Relaxed structures: W3MoO12

In W3MoO12, one W atom in 6 (site 1 of 2) was replaced by V, Nb or Ta. All runs used one cell of 32 atoms, in which the atoms and the lattice relaxed.

V substituting for W (site 1 of 2) in W3MoO12 (Pmm2), 1 in 6, relaxed in PBE (Quantum ESPRESSO):
{"group": "Amm2", "cell": {"a": 10.621, "b": 10.635, "c": 8.13}, "sites": [["Mo", "2b", 0.5, 0, 0.2893], ["Mo", "2b", 0.5, 0, 0.7918], ["O", "2a", 0, 0, 0.5001], ["O", "2a", 0, 0, 0.9923], ["O", "2b", 0.5, 0, 0.0021], ["O", "2b", 0.5, 0, 0.5004], ["O", "8f", 0.1237, 0.1233, 0.7513], ["O", "8f", 0.1248, 0.1248, 0.2462], ["O", "8f", 0.2495, 0.2468, 0.4972], ["O", "8f", 0.375, 0.1254, 0.2499], ["O", "8f", 0.3758, 0.1242, 0.7525], ["V", "2a", 0, 0, 0.7934], ["W", "2a", 0, 0, 0.2875], ["W", "8f", 0.2467, 0.246, 0.7136]]}

Nb substituting for W (site 1 of 2) in W3MoO12 (Pmm2), 1 in 6, relaxed in PBE (Quantum ESPRESSO):
{"group": "Amm2", "cell": {"a": 10.726, "b": 10.74, "c": 8.088}, "sites": [["Mo", "2b", 0.5, 0, 0.2908], ["Mo", "2b", 0.5, 0, 0.7886], ["Nb", "2a", 0, 0, 0.789], ["O", "2a", 0, 0, 0.0092], ["O", "2a", 0, 0, 0.4964], ["O", "2b", 0.5, 0, 0.0006], ["O", "2b", 0.5, 0, 0.5028], ["O", "8f", 0.1268, 0.1246, 0.2488], ["O", "8f", 0.1291, 0.1283, 0.7491], ["O", "8f", 0.2543, 0.2495, 0.9965], ["O", "8f", 0.3767, 0.1239, 0.2521], ["O", "8f", 0.3773, 0.1249, 0.7502], ["W", "2a", 0, 0, 0.2792], ["W", "8f", 0.2508, 0.2496, 0.7141]]}

Ta substituting for W (site 1 of 2) in W3MoO12 (Pmm2), 1 in 6, relaxed in PBE (Quantum ESPRESSO):
{"group": "Amm2", "cell": {"a": 10.74, "b": 10.753, "c": 8.04}, "sites": [["Mo", "2b", 0.5, 0, 0.2902], ["Mo", "2b", 0.5, 0, 0.7881], ["O", "2a", 0, 0, 0.0111], ["O", "2a", 0, 0, 0.4967], ["O", "2b", 0.5, 0, 0.0015], ["O", "2b", 0.5, 0, 0.5035], ["O", "8f", 0.1271, 0.1248, 0.2498], ["O", "8f", 0.1291, 0.1282, 0.748], ["O", "8f", 0.2546, 0.2488, 0.9962], ["O", "8f", 0.3768, 0.1239, 0.2524], ["O", "8f", 0.3773, 0.1248, 0.7502], ["Ta", "2a", 0, 0, 0.7847], ["W", "2a", 0, 0, 0.2761], ["W", "8f", 0.2509, 0.2498, 0.7154]]}
